Relaxed structures: In3AlAs3Sb

In In3AlAs3Sb, every As atom was replaced by N or P. Each began in the structure of In3AlAs3Sb, and the atoms and the lattice relaxed within its symmetry.

In3AlAs3Sb (R3m), relaxed in vdW-DF2 (VASP):
{"group": "R3m", "cell": {"a": 4.498, "c": 44.291}, "sites": [["Al", "3a", 0, 0, 0.1837], ["As", "3a", 0, 0, 0.0012], ["As", "3a", 0, 0, 0.5015], ["As", "3a", 0, 0, 0.7509], ["In", "3a", 0, 0, 0.4387], ["In", "3a", 0, 0, 0.6888], ["In", "3a", 0, 0, 0.9393], ["Sb", "3a", 0, 0, 0.246]]}

In3AlAs3Sb (R3m), relaxed in AM05 (SIESTA):
{"group": "R3m", "cell": {"a": 4.33, "c": 42.625}, "sites": [["Al", "3a", 0, 0, 0.1836], ["As", "3a", 0, 0, 0.0014], ["As", "3a", 0, 0, 0.5011], ["As", "3a", 0, 0, 0.7509], ["In", "3a", 0, 0, 0.4384], ["In", "3a", 0, 0, 0.6888], ["In", "3a", 0, 0, 0.9396], ["Sb", "3a", 0, 0, 0.2461]]}

In3AlN3Sb (R3m), unstable to distortion according to a learned potential, relaxed in r2SCAN (our DFT code):
{"group": "R3m", "cell": {"a": 3.342, "c": 45.196}, "sites": [["Al", "3a", 0, 0, 0.8366], ["In", "3a", 0, 0, 0.0305], ["In", "3a", 0, 0, 0.297], ["In", "3a", 0, 0, 0.564], ["N", "3a", 0, 0, 0.2491], ["N", "3a", 0, 0, 0.515], ["N", "3a", 0, 0, 0.9819], ["Sb", "3a", 0, 0, 0.7759]]}

In3AlN3Sb (R3m), unstable to distortion according to a learned potential, relaxed in PBEsol (our DFT code):
{"group": "R3m", "cell": {"a": 3.343, "c": 43.606}, "sites": [["Al", "3a", 0, 0, 0.1655], ["In", "3a", 0, 0, 0.4362], ["In", "3a", 0, 0, 0.7011], ["In", "3a", 0, 0, 0.9652], ["N", "3a", 0, 0, 0.0157], ["N", "3a", 0, 0, 0.487], ["N", "3a", 0, 0, 0.7506], ["Sb", "3a", 0, 0, 0.2287]]}

In3AlN3Sb (R3m), unstable to distortion according to a learned potential, relaxed in HSE06 (our DFT code):
{"group": "R3m", "cell": {"a": 3.337, "c": 44.846}, "sites": [["Al", "3a", 0, 0, 0.1636], ["In", "3a", 0, 0, 0.4359], ["In", "3a", 0, 0, 0.7028], ["In", "3a", 0, 0, 0.9691], ["N", "3a", 0, 0, 0.018], ["N", "3a", 0, 0, 0.485], ["N", "3a", 0, 0, 0.7509], ["Sb", "3a", 0, 0, 0.2248]]}

In3AlN3Sb (R3m), unstable to distortion according to a learned potential, relaxed in AM05 (SIESTA):
{"group": "R3m", "cell": {"a": 3.369, "c": 43.884}, "sites": [["Al", "3a", 0, 0, 0.8343], ["In", "3a", 0, 0, 0.0352], ["In", "3a", 0, 0, 0.299], ["In", "3a", 0, 0, 0.5636], ["N", "3a", 0, 0, 0.2492], ["N", "3a", 0, 0, 0.5127], ["N", "3a", 0, 0, 0.9843], ["Sb", "3a", 0, 0, 0.7716]]}

In3AlP3Sb (R3m), relaxed in r2SCAN (our DFT code):
{"group": "R3m", "cell": {"a": 4.203, "c": 41.636}, "sites": [["Al", "3a", 0, 0, 0.182], ["In", "3a", 0, 0, 0.4378], ["In", "3a", 0, 0, 0.6894], ["In", "3a", 0, 0, 0.9417], ["P", "3a", 0, 0, 0.0026], ["P", "3a", 0, 0, 0.4998], ["P", "3a", 0, 0, 0.7509], ["Sb", "3a", 0, 0, 0.2457]]}

In3AlP3Sb (R3m), relaxed in PBEsol (our DFT code):
{"group": "R3m", "cell": {"a": 4.185, "c": 41.46}, "sites": [["Al", "3a", 0, 0, 0.1815], ["In", "3a", 0, 0, 0.4379], ["In", "3a", 0, 0, 0.6896], ["In", "3a", 0, 0, 0.942], ["P", "3a", 0, 0, 0.0028], ["P", "3a", 0, 0, 0.4998], ["P", "3a", 0, 0, 0.751], ["Sb", "3a", 0, 0, 0.2455]]}

In3AlP3Sb (R3m), relaxed in vdW-DF2 (VASP):
{"group": "R3m", "cell": {"a": 4.342, "c": 43.097}, "sites": [["Al", "3a", 0, 0, 0.1814], ["In", "3a", 0, 0, 0.4379], ["In", "3a", 0, 0, 0.6897], ["In", "3a", 0, 0, 0.9419], ["P", "3a", 0, 0, 0.0027], ["P", "3a", 0, 0, 0.5], ["P", "3a", 0, 0, 0.751], ["Sb", "3a", 0, 0, 0.2453]]}

In3AlP3Sb (R3m), relaxed in HSE06 (our DFT code):
{"group": "R3m", "cell": {"a": 4.2, "c": 41.563}, "sites": [["Al", "3a", 0, 0, 0.1821], ["In", "3a", 0, 0, 0.4379], ["In", "3a", 0, 0, 0.6894], ["In", "3a", 0, 0, 0.9416], ["P", "3a", 0, 0, 0.0026], ["P", "3a", 0, 0, 0.4998], ["P", "3a", 0, 0, 0.7509], ["Sb", "3a", 0, 0, 0.2458]]}

In3AlP3Sb (R3m), relaxed in AM05 (SIESTA):
{"group": "R3m", "cell": {"a": 4.211, "c": 41.654}, "sites": [["Al", "3a", 0, 0, 0.8184], ["In", "3a", 0, 0, 0.0583], ["In", "3a", 0, 0, 0.3105], ["In", "3a", 0, 0, 0.562], ["P", "3a", 0, 0, 0.249], ["P", "3a", 0, 0, 0.5], ["P", "3a", 0, 0, 0.9973], ["Sb", "3a", 0, 0, 0.7545]]}

In3AlP3Sb (R3m), held on the lattice of In3AlAs3Sb, relaxed in r2SCAN (our DFT code):
{"group": "R3m", "cell": {"a": 4.32, "c": 42.561}, "sites": [["Al", "3a", 0, 0, 0.8177], ["In", "3a", 0, 0, 0.0585], ["In", "3a", 0, 0, 0.3107], ["In", "3a", 0, 0, 0.5624], ["P", "3a", 0, 0, 0.2492], ["P", "3a", 0, 0, 0.5004], ["P", "3a", 0, 0, 0.9975], ["Sb", "3a", 0, 0, 0.7537]]}

In3AlP3Sb (R3m), held on the lattice of In3AlAs3Sb, relaxed in PBEsol (our DFT code):
{"group": "R3m", "cell": {"a": 4.306, "c": 42.398}, "sites": [["Al", "3a", 0, 0, 0.1819], ["In", "3a", 0, 0, 0.4376], ["In", "3a", 0, 0, 0.6894], ["In", "3a", 0, 0, 0.9418], ["P", "3a", 0, 0, 0.0027], ["P", "3a", 0, 0, 0.4996], ["P", "3a", 0, 0, 0.7508], ["Sb", "3a", 0, 0, 0.2462]]}

In3AlP3Sb (R3m), held on the lattice of In3AlAs3Sb, relaxed in HSE06 (our DFT code):
{"group": "R3m", "cell": {"a": 4.319, "c": 42.526}, "sites": [["Al", "3a", 0, 0, 0.8175], ["In", "3a", 0, 0, 0.0586], ["In", "3a", 0, 0, 0.3108], ["In", "3a", 0, 0, 0.5624], ["P", "3a", 0, 0, 0.2492], ["P", "3a", 0, 0, 0.5004], ["P", "3a", 0, 0, 0.9975], ["Sb", "3a", 0, 0, 0.7536]]}

In3AlP3Sb (R3m), held on the lattice of In3AlAs3Sb, relaxed in AM05 (SIESTA):
{"group": "R3m", "cell": {"a": 4.33, "c": 42.624}, "sites": [["Al", "3a", 0, 0, 0.1821], ["In", "3a", 0, 0, 0.4377], ["In", "3a", 0, 0, 0.6893], ["In", "3a", 0, 0, 0.9415], ["P", "3a", 0, 0, 0.0025], ["P", "3a", 0, 0, 0.4998], ["P", "3a", 0, 0, 0.7509], ["Sb", "3a", 0, 0, 0.2462]]}
